Relaxed structures: La7Ni3

In La7Ni3, every Ni atom was replaced by Rh or Pd. Each began in the structure of La7Ni3, and the atoms and the lattice relaxed within its symmetry.

La7Rh3 (P63mc), relaxed in PBE:
{"group": "P6_3mc", "cell": {"a": 10.179, "c": 6.603}, "sites": [["La", "2b", "1/3", "2/3", 0.7733], ["La", "6c", 0.0767, 0.5383, 0.3102], ["La", "6c", 0.1248, 0.2496, 0.0092], ["Rh", "6c", 0.1873, 0.3747, 0.5465]]}

La7Rh3 (P63mc), relaxed in r2SCAN:
{"group": "P6_3mc", "cell": {"a": 10.098, "c": 6.66}, "sites": [["La", "2b", "1/3", "2/3", 0.7681], ["La", "6c", 0.0741, 0.537, 0.311], ["La", "6c", 0.1243, 0.2486, 0.0142], ["Rh", "6c", 0.187, 0.374, 0.5424]]}

La7Pd3 (P63mc), relaxed in PBE:
{"group": "P6_3mc", "cell": {"a": 10.404, "c": 6.603}, "sites": [["La", "2b", "1/3", "2/3", 0.7935], ["La", "6c", 0.0754, 0.5377, 0.3033], ["La", "6c", 0.1256, 0.2513, 0.0038], ["Pd", "6c", 0.1881, 0.3761, 0.552]]}

La7Pd3 (P63mc), relaxed in r2SCAN:
{"group": "P6_3mc", "cell": {"a": 10.362, "c": 6.627}, "sites": [["La", "2b", "1/3", "2/3", 0.7893], ["La", "6c", 0.0734, 0.5367, 0.3058], ["La", "6c", 0.1254, 0.2508, 0.0048], ["Pd", "6c", 0.1882, 0.3764, 0.5499]]}

La7Rh3 (P63mc), held on the lattice of La7Ni3, relaxed in PBE:
{"group": "P6_3mc", "cell": {"a": 10.105, "c": 6.487}, "sites": [["La", "2b", "1/3", "2/3", 0.7777], ["La", "6c", 0.0758, 0.5379, 0.3064], ["La", "6c", 0.1246, 0.2492, 0.0105], ["Rh", "6c", 0.1872, 0.3744, 0.5475]]}

La7Rh3 (P63mc), held on the lattice of La7Ni3, relaxed in r2SCAN:
{"group": "P6_3mc", "cell": {"a": 10.035, "c": 6.525}, "sites": [["La", "2b", "1/3", "2/3", 0.7726], ["La", "6c", 0.0732, 0.5366, 0.3076], ["La", "6c", 0.1241, 0.2482, 0.0145], ["Rh", "6c", 0.1869, 0.3738, 0.544]]}
